Relaxed structures: YTaO4

In YTaO4, every Y atom was replaced by Sc or La. Each began in the structure of YTaO4, and the atoms and the lattice relaxed within its symmetry.

LaTaO4 (P-4m2), unstable to distortion according to a learned potential, relaxed in PBEsol (VASP):
{"group": "P-4m2", "cell": {"a": 3.604, "c": 5.68}, "sites": [["La", "1c", 0.5, 0.5, 0.5], ["O", "2g", 0, 0.5, 0.2527], ["O", "2g", 0, 0.5, 0.8349], ["Ta", "1a", 0, 0, 0]]}
